RbAgNiO2 (Cccm)

The starting structure is that of KNaMnO2 (Cccm), with Mn replaced by Ni, Na replaced by Ag, and K replaced by Rb.

VASP relaxed the atoms and the lattice in PBE+U, with PBE PAW potentials (O, Ni_pv, Rb_sv, Ag), a 520 eV cutoff, Gaussian smearing of 0.05 eV, U = 6.2 eV on Ni d and 3×3×4 k-points along the computed cell's own vectors. r2SCAN was run once at that geometry, with no U, from the same starting spins. The spins are collinear and spin–orbit coupling is left out, so no moment has an orbital part. An atom's moment is the part within a sphere round it, so the atoms' moments needn't add up to the cell's. In a test, such moments on V to Ni lay typically 0.2 to 0.4 μB from measured ordered moments. In a test, a search of spin orders like the one below ended with antiparallel spins for three in four known antiferromagnets, and with parallel ones for seven in eight ferromagnets.

Computing times, on virtual CPUs of a shared Intel Xeon server
Method | k-points | Work | Runs | Total CPU time
PBE+U (VASP) | 3×3×4 | 1 cell of 20 atoms, relaxed | 8 | 6.2 h
r2SCAN (VASP) | 3×3×4 | 1 cell of 20 atoms, fixed geometry | 1 | 85 min
A total includes any relaxation, mostly from another method's geometry, and further runs for band edges, spin states, other properties or references, whose cells and meshes can differ.

A machine-learned potential finds that the relaxed structure, once disturbed, distorts and gains about 33 meV per atom or more. In a metal, r2SCAN tends to overstate moments. The PBE+U formation energy is against the pure elements, each relaxed by the same method but with no U on Ni. It includes the fitted corrections of Wang et al. (2021) that the Materials Project uses: −0.687 eV for each O and −2.541 eV for each Ni. In a test on known compounds, such values lay typically 0.05 eV per atom from measured enthalpies, and over 0.18 in one case of ten. It doesn't show whether the crystal is stable against other compounds.

The crystal is orthorhombic (Cccm). Its 20-atom cell in JSON:
{"lattice_angstrom": [[4.7572, -5.1574, 0.0], [4.7572, 5.1574, 0.0], [0.0, 0.0, 6.8248]], "species": ["O", "O", "O", "O", "O", "O", "O", "O", "Ni", "Ni", "Ni", "Ni", "Rb", "Rb", "Rb", "Rb", "Ag", "Ag", "Ag", "Ag"], "fractional": [[0.2105, 0.7895, 0.25], [0.2105, 0.7895, 0.75], [0.7895, 0.2105, 0.75], [0.7895, 0.2105, 0.25], [0.6157, 0.8314, 0.0], [0.3843, 0.1686, 0.0], [0.8314, 0.6157, 0.5], [0.1686, 0.3843, 0.5], [0.3312, 0.8802, 0.0], [0.8802, 0.3312, 0.5], [0.6688, 0.1198, 0.0], [0.1198, 0.6688, 0.5], [0.5, 0.0, 0.5], [0.0, 0.5, 0.0], [0.5, 0.5, 0.75], [0.5, 0.5, 0.25], [0.8556, 0.8556, 0.75], [0.1444, 0.1444, 0.75], [0.8556, 0.8556, 0.25], [0.1444, 0.1444, 0.25]]}

Spin moments in μB, in the same order of atoms:
PBE+U: 0.00 0.00 0.00 0.00 0.06 0.06 −0.06 −0.06 1.76 −1.76 1.76 −1.76 0.00 0.00 0.00 0.00 0.00 0.00 0.00 0.00
r2SCAN: 0.00 0.00 0.00 0.00 0.19 0.19 −0.19 −0.19 1.51 −1.51 1.51 −1.51 0.00 0.00 0.00 0.00 0.00 0.00 0.00 0.00

Net spin moment of the 20-atom cell: PBE+U gives 0.00 μB, r2SCAN gives 0.00 μB
Formation energy: PBE+U gives −0.849 eV/atom
Volume: PBE+U gives 16.74 Å³ per atom

In PBE+U the state given has antiparallel spins that cancel, and no gap or one of under 0.1 eV. Its spins started with sizes of 3 μB on Ni. The crystal was first relaxed from a start with parallel spins, and two other patterns of signs were then tried at that geometry. The lower lay 17 meV per atom of Ni below the first state, so it was relaxed in its turn and is the one given. The first had parallel spins, with a net moment of 8.05 μB for this cell. An order that wasn't tried may lie lower. The relaxation kept the symmetry of the atoms and their starting spins. Any distortions of under 0.02 Å were then averaged out.